InGa2BAs4 (P-4m2)

InGa2BAs4 was derived from InGa2BN4 (P-4m2; itself made from BN by substitution) by replacing N by As.

Structure relaxed by r2SCAN in the program VASP. Also run on that structure: the hybrid HSE06 (VASP). Relaxed separately: PBEsol (VASP) and the machine-learned potential MACE-MPA-0.

Computing times, on virtual CPUs of a shared Intel Xeon server
Method | k-points | One run
r2SCAN (VASP) | 7×7×3 | 3.4 min on 1 CPU
PBEsol (VASP) | 7×7×3 | 92 s on 1 CPU
LAK (VASP) | 7×7×3 | 5.3 min on 1 CPU
MS1 (VASP) | 7×7×3 | 3.3 min on 1 CPU
N12-SX (VASP) | 4×4×1 | 96 s on 4 CPUs
HSE06 (VASP) | 4×4×1 | 1.8 min on 4 CPUs
MACE-MPA-0 | n/a | under 1 s on 1 CPU
One run is the wall time to compute the 8-atom cell from scratch, at fixed geometry with those k-points, plus any analysis of its bands, orbitals and charges, which differs between methods.

The crystal is tetragonal (P-4m2). Its primitive cell in POSCAR format:
InGa2BAs4
1.0
3.8942 0 0
0 3.8942 0
0 0 11.4076
B As Ga In
1 4 2 1
Direct
0 0 0
0.5 0 0.9023
0 0.5 0.6485
0.5 0 0.3515
0 0.5 0.0977
0.5 0.5 0.7741
0.5 0.5 0.2259
0 0 0.5

In has 4 As at 2.58 Å; Ga has 4 As at 2.42 to 2.44 Å; B has 4 As at 2.24 Å.

Property | Method and value
Band gap (eV) | r2SCAN gives 0.47, HSE06 gives 0.95, PBEsol gives 0.14
Formation energy (eV/atom) | r2SCAN gives −0.171, PBEsol gives −0.041, MACE-MPA-0 gives −0.074
Volume per atom (Å³) | r2SCAN gives 21.62, PBEsol gives 21.44, MACE-MPA-0 gives 22.52
Bulk modulus (GPa) | MACE-MPA-0 gives 66
Harmonic-mean electron mass (m_e) | r2SCAN gives 0.069
Harmonic-mean hole mass (m_e) | r2SCAN gives 0.11
Highest TO phonon at Γ (cm⁻¹) | PBEsol gives 562, MACE-MPA-0 gives 402

In r2SCAN the gap is direct; the valence edge is mainly As p; the conduction edge is mainly As s and B s.

At 0 K, PBEsol finds no imaginary vibration at the zone centre.